Relaxed structures: InScO3

In InScO3, every O atom was replaced by S or Se. Each began in the structure of InScO3, and the atoms and the lattice relaxed within its symmetry.

InScS3 (P63/mmc), relaxed in LDA (VASP):
{"group": "P6_3/mmc", "cell": {"a": 4.076, "c": 15.378}, "sites": [["In", "2a", 0, 0, 0], ["S", "2b", 0, 0, 0.25], ["S", "4f", "1/3", "2/3", 0.0834], ["Sc", "2c", "1/3", "2/3", 0.25]]}

InScSe3 (P63/mmc), relaxed in LDA (VASP):
{"group": "P6_3/mmc", "cell": {"a": 4.273, "c": 16.137}, "sites": [["In", "2a", 0, 0, 0], ["Sc", "2c", "1/3", "2/3", 0.25], ["Se", "2b", 0, 0, 0.25], ["Se", "4f", "1/3", "2/3", 0.0839]]}
